Trigonal Ca2SnBiO6 from first principles

The starting structure is a calculated one from the Alexandria database (agm004949144).

r2SCAN: meta-GGA DFT (VASP), gave the structure
HSE06: hybrid DFT (VASP), at the r2SCAN geometry
PBEsol: plane-wave DFT (VASP), relaxed for itself
MACE-MPA-0: machine-learned potential, relaxed for itself

Computing times, on virtual CPUs of a shared Intel Xeon server
Method | k-points | One run
r2SCAN (VASP) | 7×7×7 | 3.6 min on 6 CPUs
PBEsol (VASP) | 7×7×7 | 2.8 min on 2 CPUs
MS2 (VASP) | 7×7×7 | 5.4 min on 2 CPUs
mTASK (VASP) | 7×7×7 | 33 min on 2 CPUs
HSE06 (VASP) | 6×6×6 | 31 min on 16 CPUs
MACE-MPA-0 | n/a | under 1 s on 1 CPU
One run is the wall time to compute the 10-atom cell from scratch, at fixed geometry with those k-points, plus any analysis of its bands, orbitals and charges, which differs between methods. HSE06 (VASP) takes its exact exchange from every second k-point along each axis.

Optical values are for the mean permittivity over polarisations, from direct transitions, broadened by 0.1 eV or more, and lack excitons, local fields and phonons. They have a k-mesh of their own (10×10×10), which can leave them a few per cent off. Free electrons have Gaussian fillings of 0.2 eV here, and an assumed damping of 0.1 eV. In tests on transparent crystals, the index at 589 nm was typically 11% too high in PBEsol and 6% too high in r2SCAN. In tests on known metals, the reflectance of orange or red light was typically 5 points off, but up to 30 in coloured ones such as copper and gold. In tests on known crystals, the index and extinction at 193 nm were typically 0.1 off, and at times 0.6. HSE06 tends to make a metal's bands too wide and its moments too large, so a GGA is often nearer to measurement. The density of states is a broadened average over interpolated bands, and can be 20% or more from the value at the Fermi level itself.

Formation energy (eV/atom): r2SCAN gives −2.219, PBEsol gives −2.115, MACE-MPA-0 gives −2.184
Volume per atom (Å³): r2SCAN gives 13.96, PBEsol gives 13.87, MACE-MPA-0 gives 14.39
Reflectance at 589 nm (%): r2SCAN gives 20.3, PBEsol gives 20.9
Refractive index at 589 nm: r2SCAN gives 2.53, PBEsol gives 2.37
Extinction coefficient at 193 nm: r2SCAN gives 0.56, PBEsol gives 1.02
Bulk modulus (GPa): MACE-MPA-0 gives 116
Density of states at E_F (states/eV per atom): r2SCAN gives 0.25, HSE06 gives 0.18, PBEsol gives 0.28

It has no band gap in r2SCAN, and the states at the Fermi level are mainly O p and Bi s. It has none in HSE06 either. mTASK in the program VASP disagrees on the reflectance at 589 nm, giving 13.7%.

At 0 K, MACE-MPA-0 finds no imaginary vibration in a supercell of 80 atoms.

The crystal is trigonal (R3). Its primitive cell in extended XYZ format, in Å:
10
Lattice="2.8722 1.6583 4.8858 -2.8722 1.6583 4.8858 0 -3.3166 4.8858" pbc="T T T"
O -1.097 1.968 8.05
O 2.253 -0.034 8.05
O -1.156 -1.934 8.05
O 0.977 -1.294 5.524
O -1.609 -0.199 5.524
O 0.632 1.493 5.524
Ca 0 0 0.027
Ca 0 0 7.394
Sn 0 0 4.157
Bi 0 0 11.44